Relaxed structures: Sc4P3Te

In Sc4P3Te, one P atom in 18 (site 1 of 2) was replaced by N, S or Se. All runs used one cell of 48 atoms, in which the atoms and the lattice relaxed.

Sc4P3Te (P63/mmc), relaxed in PBEsol:
{"group": "P6_3/mmc", "cell": {"a": 3.796, "c": 24.978}, "sites": [["P", "2a", 0, 0, 0], ["P", "4f", "1/3", "2/3", 0.6185], ["Sc", "4e", 0, 0, 0.1719], ["Sc", "4f", "1/3", "2/3", 0.0574], ["Te", "2c", "1/3", "2/3", 0.25]]}

Sc4P3Te (P63/mmc), relaxed in HSE06:
{"group": "P6_3/mmc", "cell": {"a": 3.833, "c": 25.233}, "sites": [["P", "2a", 0, 0, 0], ["P", "4f", "1/3", "2/3", 0.119], ["Sc", "4e", 0, 0, 0.1719], ["Sc", "4f", "1/3", "2/3", 0.5573], ["Te", "2d", "1/3", "2/3", 0.75]]}

N substituting for P (site 1 of 2) in Sc4P3Te (P63/mmc), 1 in 18, relaxed in r2SCAN:
{"group": "P-31m", "cell": {"a": 6.617, "c": 25.219}, "sites": [["N", "1a", 0, 0, 0], ["P", "1b", 0, 0, 0.5], ["P", "2c", "1/3", "2/3", 0], ["P", "2d", "1/3", "2/3", 0.5], ["P", "6k", 0, 0.3332, 0.62], ["P", "6k", 0, 0.3354, 0.8844], ["Sc", "2e", 0, 0, 0.1694], ["Sc", "2e", 0, 0, 0.3263], ["Sc", "4h", "1/3", "2/3", 0.1688], ["Sc", "4h", "1/3", "2/3", 0.3264], ["Sc", "6k", 0, 0.3072, 0.0527], ["Sc", "6k", 0, 0.3333, 0.442], ["Te", "6k", 0, 0.3337, 0.2477]]}

N substituting for P (site 1 of 2) in Sc4P3Te (P63/mmc), 1 in 18, relaxed in PBEsol:
{"group": "P-31m", "cell": {"a": 6.532, "c": 24.886}, "sites": [["N", "1a", 0, 0, 0], ["P", "1b", 0, 0, 0.5], ["P", "2c", "1/3", "2/3", 0], ["P", "2d", "1/3", "2/3", 0.5], ["P", "6k", 0, 0.3333, 0.6195], ["P", "6k", 0, 0.337, 0.885], ["Sc", "2e", 0, 0, 0.1689], ["Sc", "2e", 0, 0, 0.3264], ["Sc", "4h", "1/3", "2/3", 0.1689], ["Sc", "4h", "1/3", "2/3", 0.3264], ["Sc", "6k", 0, 0.3073, 0.0526], ["Sc", "6k", 0, 0.3333, 0.442], ["Te", "6k", 0, 0.3333, 0.2477]]}

N substituting for P (site 1 of 2) in Sc4P3Te (P63/mmc), 1 in 18, relaxed in HSE06:
{"group": "P-31m", "cell": {"a": 6.595, "c": 25.13}, "sites": [["N", "1a", 0, 0, 0], ["P", "1b", 0, 0, 0.5], ["P", "2c", "1/3", "2/3", 0], ["P", "2d", "1/3", "2/3", 0.5], ["P", "6k", 0, 0.3332, 0.62], ["P", "6k", 0, 0.3357, 0.8844], ["Sc", "2e", 0, 0, 0.1694], ["Sc", "2e", 0, 0, 0.3264], ["Sc", "4h", "1/3", "2/3", 0.1688], ["Sc", "4h", "1/3", "2/3", 0.3265], ["Sc", "6k", 0, 0.307, 0.0526], ["Sc", "6k", 0, 0.3333, 0.4421], ["Te", "6k", 0, 0.3337, 0.2478]]}

S substituting for P (site 1 of 2) in Sc4P3Te (P63/mmc), 1 in 18, relaxed in r2SCAN:
{"group": "P-31m", "cell": {"a": 6.651, "c": 25.327}, "sites": [["P", "1b", 0, 0, 0.5], ["P", "2c", "1/3", "2/3", 0], ["P", "2d", "1/3", "2/3", 0.5], ["P", "6k", 0, 0.3321, 0.8816], ["P", "6k", 0, 0.3333, 0.6191], ["S", "1a", 0, 0, 0], ["Sc", "2e", 0, 0, 0.1723], ["Sc", "2e", 0, 0, 0.3281], ["Sc", "4h", "1/3", "2/3", 0.1721], ["Sc", "4h", "1/3", "2/3", 0.3281], ["Sc", "6k", 0, 0.3333, 0.4426], ["Sc", "6k", 0, 0.3372, 0.0582], ["Te", "6k", 0, 0.3336, 0.2496]]}

S substituting for P (site 1 of 2) in Sc4P3Te (P63/mmc), 1 in 18, relaxed in PBEsol:
{"group": "P-31m", "cell": {"a": 6.569, "c": 24.971}, "sites": [["P", "1b", 0, 0, 0.5], ["P", "2c", "1/3", "2/3", 0], ["P", "2d", "1/3", "2/3", 0.5], ["P", "6k", 0, 0.3323, 0.882], ["P", "6k", 0, 0.3333, 0.6185], ["S", "1a", 0, 0, 0], ["Sc", "2e", 0, 0, 0.1722], ["Sc", "2e", 0, 0, 0.3282], ["Sc", "4h", "1/3", "2/3", 0.172], ["Sc", "4h", "1/3", "2/3", 0.3282], ["Sc", "6k", 0, 0.3333, 0.4426], ["Sc", "6k", 0, 0.3357, 0.0579], ["Te", "6k", 0, 0.3337, 0.2497]]}

S substituting for P (site 1 of 2) in Sc4P3Te (P63/mmc), 1 in 18, relaxed in HSE06:
{"group": "P-31m", "cell": {"a": 6.628, "c": 25.234}, "sites": [["P", "1b", 0, 0, 0.5], ["P", "2c", "1/3", "2/3", 0], ["P", "2d", "1/3", "2/3", 0.5], ["P", "6k", 0, 0.3319, 0.8816], ["P", "6k", 0, 0.3333, 0.6191], ["S", "1a", 0, 0, 0], ["Sc", "2e", 0, 0, 0.1722], ["Sc", "2e", 0, 0, 0.328], ["Sc", "4h", "1/3", "2/3", 0.172], ["Sc", "4h", "1/3", "2/3", 0.3281], ["Sc", "6k", 0, 0.3333, 0.4427], ["Sc", "6k", 0, 0.3372, 0.0581], ["Te", "6k", 0, 0.3337, 0.2496]]}

Se substituting for P (site 1 of 2) in Sc4P3Te (P63/mmc), 1 in 18, relaxed in r2SCAN:
{"group": "P-31m", "cell": {"a": 6.663, "c": 25.374}, "sites": [["P", "1b", 0, 0, 0.5], ["P", "2c", "1/3", "2/3", 0], ["P", "2d", "1/3", "2/3", 0.5], ["P", "6k", 0, 0.3309, 0.8804], ["P", "6k", 0, 0.3333, 0.6187], ["Sc", "2e", 0, 0, 0.1734], ["Sc", "2e", 0, 0, 0.3286], ["Sc", "4h", "1/3", "2/3", 0.1732], ["Sc", "4h", "1/3", "2/3", 0.3287], ["Sc", "6k", 0, 0.3333, 0.4428], ["Sc", "6k", 0, 0.3441, 0.0596], ["Se", "1a", 0, 0, 0], ["Te", "6k", 0, 0.3337, 0.2504]]}

Se substituting for P (site 1 of 2) in Sc4P3Te (P63/mmc), 1 in 18, relaxed in PBEsol:
{"group": "P-31m", "cell": {"a": 6.581, "c": 25.019}, "sites": [["P", "1b", 0, 0, 0.5], ["P", "2c", "1/3", "2/3", 0], ["P", "2d", "1/3", "2/3", 0.5], ["P", "6k", 0, 0.3307, 0.8807], ["P", "6k", 0, 0.3332, 0.6181], ["Sc", "2e", 0, 0, 0.1735], ["Sc", "2e", 0, 0, 0.3287], ["Sc", "4h", "1/3", "2/3", 0.1731], ["Sc", "4h", "1/3", "2/3", 0.3289], ["Sc", "6k", 0, 0.3333, 0.4428], ["Sc", "6k", 0, 0.3429, 0.0594], ["Se", "1a", 0, 0, 0], ["Te", "6k", 0, 0.3339, 0.2506]]}

Se substituting for P (site 1 of 2) in Sc4P3Te (P63/mmc), 1 in 18, relaxed in HSE06:
{"group": "P-31m", "cell": {"a": 6.64, "c": 25.283}, "sites": [["P", "1b", 0, 0, 0.5], ["P", "2c", "1/3", "2/3", 0], ["P", "2d", "1/3", "2/3", 0.5], ["P", "6k", 0, 0.3306, 0.8805], ["P", "6k", 0, 0.3332, 0.6187], ["Sc", "2e", 0, 0, 0.1734], ["Sc", "2e", 0, 0, 0.3286], ["Sc", "4h", "1/3", "2/3", 0.1731], ["Sc", "4h", "1/3", "2/3", 0.3286], ["Sc", "6k", 0, "1/3", 0.4428], ["Sc", "6k", 0, 0.3441, 0.0596], ["Se", "1a", 0, 0, 0], ["Te", "6k", 0, 0.3338, 0.2504]]}
